Ag3Pt3Si2 (Pmmm)

Ag3Pt3Si2 was built from Pd3Ni3Si2 (Pmmm; itself made from Ni3Fe by substitution) by replacing Ni by Pt, then replacing Pd by Ag.

VASP relaxed the cell in PBEsol, with PBE PAW potentials (Si, Ag, Pt), a 450 eV cutoff, Gaussian smearing of 0.1 eV. A copy was also relaxed with the machine-learned potential MACE-MPA-0.

Computing times, on virtual CPUs of a shared server
Method | k-points | One run
PBEsol (VASP) | 9×9×5 | 3.6 min on 1 CPU
r2SCAN+rVV10 (VASP) | 9×9×5 | 4.1 min on 6 CPUs
MACE-MPA-0 | n/a | under 1 s on 1 CPU
One run is the wall time to compute the 8-atom cell from scratch, at fixed geometry with those k-points, plus any analysis of its bands, orbitals and charges, which differs between methods.

A machine-learned potential finds that this structure, once disturbed, distorts and gains at least 220 meV per atom. The density of states is a broadened average over interpolated bands, and can be 20% or more from the value at the Fermi level itself.

Property | PBEsol | MACE-MPA-0
Formation energy (eV/atom) | −0.110 | −0.070
Volume per atom (Å³) | 15.10 | 15.77
Density of states at E_F (states/eV per atom) | 0.51 | n/a

It has no band gap in PBEsol.

At 0 K, MACE-MPA-0 finds it unstable, with imaginary vibration at the zone centre (down to 97i cm⁻¹).

The crystal is orthorhombic, Pmmm (No. 47), with a = 3.886 Å, b = 4.072 Å, c = 7.635 Å. Its sites are Si 2q (0, 0, 0.270); Pt 1b (1/2, 0, 0), 1g (0, 1/2, 1/2), 1d (1/2, 0, 1/2); Ag 2t (1/2, 1/2, 0.246), 1e (0, 1/2, 0).